Relaxed structures: Pd3Ag5

In Pd3Ag5, one Ag atom in 20 (site 2 of 3) was replaced by In or Au. All runs used one cell of 32 atoms, in which the atoms and the lattice relaxed.

Pd3Ag5 (Cmmm), relaxed in HSE06:
{"group": "Cmmm", "cell": {"a": 7.868, "b": 8.193, "c": 4.113}, "sites": [["Ag", "2b", 0, 0.5, 0], ["Ag", "4e", 0.25, 0.25, 0], ["Ag", "4h", 0.2446, 0, 0.5], ["Pd", "2a", 0, 0, 0], ["Pd", "4j", 0, 0.2521, 0.5]]}

Pd3Ag5 (Cmmm), relaxed in HSE12s:
{"group": "Cmmm", "cell": {"a": 7.837, "b": 8.228, "c": 4.131}, "sites": [["Ag", "2b", 0, 0.5, 0], ["Ag", "4e", 0.25, 0.25, 0], ["Ag", "4h", 0.2437, 0, 0.5], ["Pd", "2a", 0, 0, 0], ["Pd", "4j", 0, 0.253, 0.5]]}

In substituting for Ag (site 2 of 3) in Pd3Ag5 (Cmmm), 1 in 20, relaxed in r2SCAN:
{"group": "C2/m", "cell": {"a": 15.617, "b": 8.177, "c": 11.313, "beta": 133.47}, "sites": [["Ag", "2a", 0, 0, 0], ["Ag", "2b", 0, 0.5, 0], ["Ag", "2d", 0, 0.5, 0.5], ["Ag", "4i", 0.2469, 0.5, 0.2464], ["Ag", "4i", 0.2492, 0.5, 0.4997], ["Ag", "4i", 0.2495, 0, 0.2504], ["Ag", "4i", 0.2499, 0.5, 0.0004], ["Ag", "8j", 0.1233, 0.2489, 0.2517], ["Ag", "8j", 0.1258, 0.2536, 0.7552], ["In", "2c", 0, 0, 0.5], ["Pd", "4i", 0.0009, 0.5, 0.2503], ["Pd", "4i", 0.0013, 0, 0.7487], ["Pd", "8j", 0.1233, 0.2465, 0.5016], ["Pd", "8j", 0.1243, 0.2491, 0.0007]]}

In substituting for Ag (site 2 of 3) in Pd3Ag5 (Cmmm), 1 in 20, relaxed in PBEsol:
{"group": "C2/m", "cell": {"a": 15.517, "b": 8.078, "c": 11.203, "beta": 133.7}, "sites": [["Ag", "2a", 0, 0, 0], ["Ag", "2b", 0, 0.5, 0], ["Ag", "2d", 0, 0.5, 0.5], ["Ag", "4i", 0.2472, 0.5, 0.2467], ["Ag", "4i", 0.2495, 0, 0.2502], ["Ag", "4i", 0.2496, 0.5, 0.4999], ["Ag", "4i", 0.2499, 0.5, 0.0004], ["Ag", "8j", 0.1237, 0.2492, 0.2513], ["Ag", "8j", 0.126, 0.2534, 0.7547], ["In", "2c", 0, 0, 0.5], ["Pd", "4i", 0.0008, 0.5, 0.2501], ["Pd", "4i", 0.0013, 0, 0.7497], ["Pd", "8j", 0.1233, 0.2477, 0.5004], ["Pd", "8j", 0.124, 0.2493, 0.9998]]}

In substituting for Ag (site 2 of 3) in Pd3Ag5 (Cmmm), 1 in 20, relaxed in HSE06:
{"group": "C2/m", "cell": {"a": 15.62, "b": 8.239, "c": 11.36, "beta": 133.22}, "sites": [["Ag", "2a", 0, 0, 0], ["Ag", "2b", 0, 0.5, 0], ["Ag", "2d", 0, 0.5, 0.5], ["Ag", "4i", 0.2468, 0.5, 0.2465], ["Ag", "4i", 0.2488, 0.5, 0.4996], ["Ag", "4i", 0.2496, 0, 0.2505], ["Ag", "4i", 0.2499, 0.5, 0.0003], ["Ag", "8j", 0.1227, 0.2488, 0.252], ["Ag", "8j", 0.1253, 0.2535, 0.7555], ["In", "2c", 0, 0, 0.5], ["Pd", "4i", 0.0008, 0.5, 0.2503], ["Pd", "4i", 0.0013, 0, 0.7475], ["Pd", "8j", 0.1232, 0.2452, 0.5028], ["Pd", "8j", 0.1248, 0.2491, 0.0018]]}

Au substituting for Ag (site 2 of 3) in Pd3Ag5 (Cmmm), 1 in 20, relaxed in r2SCAN:
{"group": "C2/m", "cell": {"a": 15.749, "b": 8.152, "c": 11.315, "beta": 134.07}, "sites": [["Ag", "2a", 0, 0, 0], ["Ag", "2b", 0, 0.5, 0], ["Ag", "2d", 0, 0.5, 0.5], ["Ag", "4i", 0.2492, 0.5, 0.4999], ["Ag", "4i", 0.2493, 0.5, 0.2493], ["Ag", "4i", 0.2495, 0.5, 0.9991], ["Ag", "4i", 0.25, 0.5, 0.7499], ["Ag", "8j", 0.123, 0.2498, 0.2502], ["Ag", "8j", 0.1233, 0.2501, 0.7505], ["Au", "2c", 0, 0, 0.5], ["Pd", "4i", 0, 0, 0.7496], ["Pd", "4i", 0.0002, 0.5, 0.2501], ["Pd", "8j", 0.1252, 0.2498, 0.0008], ["Pd", "8j", 0.1254, 0.2493, 0.501]]}

Au substituting for Ag (site 2 of 3) in Pd3Ag5 (Cmmm), 1 in 20, relaxed in PBEsol:
{"group": "C2/m", "cell": {"a": 15.752, "b": 8.013, "c": 11.226, "beta": 134.52}, "sites": [["Ag", "2b", 0, 0.5, 0], ["Ag", "2c", 0, 0, 0.5], ["Ag", "2d", 0, 0.5, 0.5], ["Ag", "4i", 0.2493, 0.5, 0.7493], ["Ag", "4i", 0.2494, 0.5, 0.9999], ["Ag", "4i", 0.2496, 0.5, 0.4992], ["Ag", "4i", 0.25, 0.5, 0.2499], ["Ag", "8j", 0.1236, 0.2498, 0.7502], ["Ag", "8j", 0.1239, 0.2501, 0.2505], ["Au", "2a", 0, 0, 0], ["Pd", "4i", 0.0001, 0, 0.2497], ["Pd", "4i", 0.0002, 0.5, 0.7502], ["Pd", "8j", 0.1245, 0.2499, 0.4993], ["Pd", "8j", 0.1247, 0.2494, 0.9996]]}

Au substituting for Ag (site 2 of 3) in Pd3Ag5 (Cmmm), 1 in 20, relaxed in HSE06:
{"group": "C2/m", "cell": {"a": 15.711, "b": 8.228, "c": 11.355, "beta": 133.75}, "sites": [["Ag", "2b", 0, 0.5, 0], ["Ag", "2c", 0, 0, 0.5], ["Ag", "2d", 0, 0.5, 0.5], ["Ag", "4i", 0.2492, 0.5, 0.9999], ["Ag", "4i", 0.2495, 0.5, 0.4991], ["Ag", "4i", 0.2497, 0.5, 0.7497], ["Ag", "4i", 0.2499, 0.5, 0.2499], ["Ag", "8j", 0.1223, 0.2498, 0.7502], ["Ag", "8j", 0.1224, 0.2497, 0.2502], ["Au", "2a", 0, 0, 0], ["Pd", "4i", 0.0001, 0.5, 0.7501], ["Pd", "4i", 0.0001, 0, 0.7508], ["Pd", "8j", 0.1258, 0.249, 0.0022], ["Pd", "8j", 0.1259, 0.2499, 0.5019]]}

Au substituting for Ag (site 2 of 3) in Pd3Ag5 (Cmmm), 1 in 20, relaxed in HSE12s:
{"group": "C2/m", "cell": {"a": 15.667, "b": 8.258, "c": 11.36, "beta": 133.58}, "sites": [["Ag", "2a", 0, 0, 0], ["Ag", "2b", 0, 0.5, 0], ["Ag", "2d", 0, 0.5, 0.5], ["Ag", "4i", 0.2492, 0.5, 0.4999], ["Ag", "4i", 0.2496, 0.5, 0.9991], ["Ag", "4i", 0.2498, 0.5, 0.2498], ["Ag", "4i", 0.2499, 0.5, 0.7499], ["Ag", "8j", 0.1219, 0.2499, 0.2502], ["Ag", "8j", 0.1219, 0.2497, 0.75], ["Au", "2c", 0, 0, 0.5], ["Pd", "4i", 0, 0.5, 0.25], ["Pd", "4i", 0.0001, 0, 0.2508], ["Pd", "8j", 0.1263, 0.249, 0.503], ["Pd", "8j", 0.1263, 0.2499, 0.0028]]}
